Monoclinic In6Ga2As7N from first principles

This crystal was derived from In3GaN4 (Pm; itself made from InN by substitution) by replacing 87.5% of the N by As in an ordered pattern.

How was it computed?
Structure relaxed by PBEsol in the program VASP. Relaxed separately: the machine-learned potential PET-MAD-S 1.6.

Computing times, on virtual CPUs of a shared server
Method | k-points | One run
PBEsol (VASP) | 4×10×4 | 3.8 min on 16 CPUs
PET-MAD-S 1.6 | n/a | under 1 s on 1 CPU
One run is the wall time to compute the 16-atom cell from scratch, at fixed geometry with those k-points, plus any analysis of its bands, orbitals and charges, which differs between methods.

A machine-learned potential finds that this structure, once disturbed, distorts and gains at least 24 meV per atom.

Where are the atoms?
The crystal is monoclinic (Pm). Its primitive cell in extended XYZ format, in Å:
16
Lattice="-9.9029 -0.0991 0 0 0 -4.1163 0.5866 -9.7482 0" pbc="T T T"
As -4.392 -6.067 0
As -5.623 -9.719 -2.058
As -1.929 -9.053 -2.058
As -9.72 -1.634 0
As -1.198 -4.644 -2.058
As -6.618 -3.796 -2.058
As -8.43 -7.176 0
N -3.901 -2.248 0
Ga -4.089 -1.268 -2.058
Ga -5.218 -3.712 0
In -5.986 -8.141 0
In -8.165 -1.701 -2.058
In -1.897 -3.175 0
In -2.92 -6.627 -2.058
In -8.573 -5.583 -2.058
In -0.342 -8.961 0

What does the calculation predict?
Property | Method and value
Formation energy (eV/atom) | PBEsol gives −0.105, PET-MAD-S 1.6 gives −0.247
Volume per atom (Å³) | PBEsol gives 24.85, PET-MAD-S 1.6 gives 25.10

It has no band gap in PBEsol.

What is known of its stability?
At 0 K, PET-MAD-S 1.6 finds it unstable, with imaginary vibration at the zone centre (down to 152i cm⁻¹).